Relaxed structures: In3P2As

Films of In3P2As with (100) faces were cut to different thicknesses. Each has the bulk's composition, and bare surfaces. Indices refer to the conventional cell of the ordered crystal (Pmn21). On the cubic axes of the simpler crystal in which P and As aren't told apart, (100) is of the type {110}. The in-plane lattice was held at the bulk's, and all atoms relaxed.

In3P2As (Pmn21), relaxed in HSE06:
{"group": "Pmn2_1", "cell": {"a": 4.222, "b": 12.676, "c": 5.96}, "sites": [["As", "2a", 0, 0.086, 0.2497], ["In", "2a", 0, 0.2561, 0.9951], ["In", "2a", 0, 0.5821, 0.9953], ["In", "2a", 0, 0.9114, 0.01], ["P", "2a", 0, 0.4188, 0.2493], ["P", "2a", 0, 0.7447, 0.2506]]}

The (100) surface of In3P2As (Pmn21), 4.2 Å film, relaxed in HSE06:
12
Lattice="12.6764 0 0 0 5.9599 0 0 0 15.1035" pbc="T T F"
As 11.621 4.261 6.147
P 7.374 4.244 6.303
P 3.19 4.251 6.323
In 1.083 3.209 7.235
In 5.285 3.196 7.241
In 9.479 3.189 7.2
In 3.198 0.209 7.904
In 7.392 0.216 7.862
In 11.594 0.229 7.868
P 5.302 1.264 8.8
P 9.486 1.272 8.78
As 1.056 1.281 8.956

The (100) surface of In3P2As (Pmn21), 4.2 Å film, relaxed in PBEsol:
12
Lattice="12.6327 0 0 0 5.9321 0 0 0 15.1035" pbc="T T F"
As 11.58 4.235 6.137
P 3.179 4.227 6.307
P 7.349 4.22 6.289
In 1.079 3.199 7.25
In 9.446 3.178 7.216
In 5.266 3.186 7.255
In 7.366 0.22 7.848
In 3.186 0.212 7.888
In 11.554 0.233 7.853
P 5.284 1.254 8.815
P 9.453 1.261 8.797
As 1.052 1.269 8.967

The (100) surface of In3P2As (Pmn21), 4.2 Å film, relaxed in r2SCAN:
12
Lattice="12.6854 0 0 0 5.9627 0 0 0 15.1035" pbc="T T F"
As 11.629 4.261 6.147
P 7.38 4.244 6.3
P 3.192 4.252 6.319
In 1.082 3.212 7.238
In 5.288 3.2 7.245
In 9.487 3.192 7.204
In 3.199 0.21 7.9
In 7.397 0.218 7.858
In 11.603 0.23 7.866
P 5.306 1.263 8.804
P 9.493 1.271 8.785
As 1.057 1.28 8.957

The (100) surface of In3P2As (Pmn21), 6.3 Å film, relaxed in HSE06:
18
Lattice="12.6764 0 0 0 5.9599 0 0 0 17.207" pbc="T T F"
As 11.589 4.516 6.188
P 3.221 4.481 6.304
P 7.378 4.461 6.321
In 1.098 3.232 6.821
In 5.291 3.171 6.867
In 9.463 3.157 6.854
As 1.068 1.289 8.603
P 5.3 1.289 8.603
P 9.475 1.288 8.603
In 3.234 5.701 8.603
In 7.386 5.72 8.603
In 11.561 5.724 8.603
In 5.291 3.171 10.339
In 1.098 3.232 10.386
In 9.463 3.157 10.353
P 3.221 4.481 10.903
P 7.378 4.461 10.886
As 11.589 4.516 11.019

The (100) surface of In3P2As (Pmn21), 6.3 Å film, relaxed in PBEsol:
18
Lattice="12.6327 0 0 0 5.9321 0 0 0 17.207" pbc="T T F"
As 11.548 4.504 6.184
P 3.211 4.472 6.295
P 7.353 4.454 6.312
In 1.094 3.224 6.842
In 9.429 3.147 6.873
In 5.274 3.164 6.886
As 1.063 1.266 8.603
P 5.282 1.271 8.603
P 9.442 1.268 8.603
In 3.225 5.653 8.603
In 7.361 5.674 8.603
In 11.518 5.672 8.603
In 9.429 3.147 10.334
In 5.274 3.164 10.321
In 1.094 3.224 10.365
P 3.211 4.472 10.912
P 7.353 4.454 10.895
As 11.548 4.504 11.023

The (100) surface of In3P2As (Pmn21), 6.3 Å film, relaxed in r2SCAN:
18
Lattice="12.6854 0 0 0 5.9627 0 0 0 17.207" pbc="T T F"
As 11.598 4.519 6.185
P 3.222 4.486 6.297
P 7.384 4.467 6.314
In 1.098 3.234 6.819
In 5.295 3.175 6.865
In 9.47 3.159 6.851
As 1.068 1.286 8.603
P 5.303 1.287 8.603
P 9.483 1.286 8.603
In 3.235 5.7 8.603
In 7.392 5.719 8.603
In 11.571 5.72 8.603
In 5.295 3.175 10.342
In 1.098 3.234 10.388
In 9.47 3.159 10.356
P 3.222 4.486 10.91
P 7.384 4.467 10.893
As 11.598 4.519 11.022

The (100) surface of In3P2As (Pmn21), 8.4 Å film, relaxed in HSE06:
24
Lattice="12.6764 0 0 0 5.9599 0 0 0 19.3104" pbc="T T F"
As 11.587 4.5 6.133
P 3.228 4.477 6.287
P 7.37 4.456 6.308
In 1.096 3.297 6.93
In 5.288 3.221 7.001
In 9.463 3.224 6.974
In 11.566 5.85 8.419
In 3.228 5.797 8.475
In 7.385 5.818 8.472
P 5.298 1.345 8.682
As 1.074 1.361 8.667
P 9.469 1.352 8.664
P 3.207 4.332 10.647
P 7.379 4.325 10.629
As 11.602 4.341 10.644
In 5.291 2.838 10.839
In 9.449 2.818 10.835
In 1.11 2.87 10.891
In 3.213 0.244 12.336
In 7.388 0.241 12.31
In 11.581 0.317 12.38
P 5.307 1.477 13.002
P 9.449 1.497 13.023
As 1.089 1.52 13.177

The (100) surface of In3P2As (Pmn21), 8.4 Å film, relaxed in PBEsol:
24
Lattice="12.6327 0 0 0 5.9321 0 0 0 19.3104" pbc="T T F"
As 11.546 4.485 6.132
P 7.344 4.446 6.304
P 3.218 4.465 6.281
In 5.27 3.215 7.028
In 9.43 3.219 7.003
In 1.092 3.293 6.957
In 11.524 5.813 8.421
In 3.217 5.76 8.477
In 7.36 5.782 8.477
As 1.07 1.346 8.676
P 5.279 1.33 8.691
P 9.436 1.338 8.674
P 3.197 4.304 10.636
P 7.354 4.296 10.619
As 11.563 4.312 10.634
In 5.273 2.816 10.834
In 9.416 2.794 10.833
In 1.108 2.847 10.89
In 7.362 0.249 12.283
In 3.203 0.253 12.308
In 11.54 0.327 12.353
P 5.289 1.479 13.006
P 9.415 1.499 13.029
As 1.087 1.519 13.179

The (100) surface of In3P2As (Pmn21), 8.4 Å film, relaxed in r2SCAN:
24
Lattice="12.6854 0 0 0 5.9627 0 0 0 19.3104" pbc="T T F"
As 11.596 4.505 6.131
P 3.229 4.483 6.28
P 7.376 4.463 6.301
In 1.095 3.3 6.928
In 5.292 3.225 6.998
In 9.471 3.228 6.972
In 11.575 5.849 8.421
In 3.229 5.798 8.474
In 7.391 5.818 8.472
P 5.301 1.343 8.679
As 1.074 1.359 8.663
P 9.477 1.351 8.662
P 3.209 4.332 10.648
P 7.385 4.325 10.631
As 11.611 4.34 10.647
In 5.295 2.837 10.839
In 9.457 2.816 10.836
In 1.11 2.867 10.89
In 3.214 0.246 12.339
In 7.393 0.244 12.313
In 11.59 0.319 12.383
P 5.31 1.481 13.009
P 9.457 1.502 13.03
As 1.09 1.523 13.179

The (100) surface of In3P2As (Pmn21), 10.5 Å film, relaxed in HSE06:
30
Lattice="12.6764 0 0 0 5.9599 0 0 0 21.4139" pbc="T T F"
As 11.58 4.554 6.148
P 3.236 4.532 6.307
P 7.37 4.508 6.334
In 1.098 3.337 6.874
In 9.461 3.253 6.939
In 5.291 3.251 6.967
In 3.234 5.803 8.538
In 7.386 5.814 8.545
In 11.561 5.857 8.475
As 1.076 1.365 8.569
P 5.303 1.352 8.628
P 9.463 1.36 8.609
In 9.452 2.839 10.707
In 1.106 2.915 10.707
In 5.294 2.861 10.707
P 3.217 4.384 10.707
P 7.381 4.375 10.707
As 11.592 4.402 10.707
As 1.076 1.365 12.845
P 5.303 1.352 12.786
P 9.463 1.36 12.805
In 3.234 5.803 12.876
In 7.386 5.814 12.868
In 11.561 5.857 12.939
In 5.291 3.251 14.447
In 1.098 3.337 14.54
In 9.461 3.253 14.475
P 3.236 4.532 15.107
P 7.37 4.508 15.08
As 11.58 4.554 15.266

The (100) surface of In3P2As (Pmn21), 10.5 Å film, relaxed in PBEsol:
30
Lattice="12.6327 0 0 0 5.9321 0 0 0 21.4139" pbc="T T F"
As 11.539 4.542 6.152
P 3.227 4.524 6.307
P 7.344 4.501 6.334
In 1.095 3.335 6.905
In 5.274 3.247 6.997
In 9.427 3.25 6.97
In 3.224 5.765 8.548
In 11.518 5.819 8.482
As 1.072 1.349 8.575
P 5.285 1.338 8.637
P 9.429 1.346 8.617
In 7.36 5.777 8.555
In 5.277 2.842 10.707
In 9.419 2.82 10.707
In 1.103 2.894 10.707
P 7.356 4.35 10.707
P 3.207 4.357 10.707
As 11.552 4.376 10.707
As 1.072 1.349 12.839
P 5.285 1.338 12.777
P 9.429 1.346 12.797
In 3.224 5.765 12.866
In 7.36 5.777 12.859
In 11.518 5.819 12.932
In 5.274 3.247 14.417
In 9.427 3.25 14.444
In 1.095 3.335 14.509
P 3.227 4.524 15.107
P 7.344 4.501 15.08
As 11.539 4.542 15.262

The (100) surface of In3P2As (Pmn21), 10.5 Å film, relaxed in r2SCAN:
30
Lattice="12.6854 0 0 0 5.9627 0 0 0 21.4139" pbc="T T F"
As 11.589 4.559 6.144
P 3.237 4.538 6.299
P 7.376 4.515 6.325
In 1.098 3.341 6.872
In 9.468 3.258 6.935
In 5.295 3.257 6.963
In 3.235 5.804 8.536
In 7.391 5.814 8.544
In 11.57 5.856 8.475
As 1.076 1.364 8.566
P 5.307 1.351 8.625
P 9.471 1.359 8.606
In 9.46 2.838 10.707
In 1.106 2.912 10.707
In 5.298 2.86 10.707
P 3.218 4.383 10.707
P 7.387 4.375 10.707
As 11.6 4.401 10.707
As 1.076 1.364 12.848
P 5.307 1.351 12.789
P 9.471 1.359 12.808
In 3.235 5.804 12.878
In 7.391 5.814 12.87
In 11.57 5.856 12.939
In 1.098 3.341 14.542
In 5.295 3.257 14.451
In 9.468 3.258 14.479
P 3.237 4.538 15.115
P 7.376 4.515 15.089
As 11.589 4.559 15.27
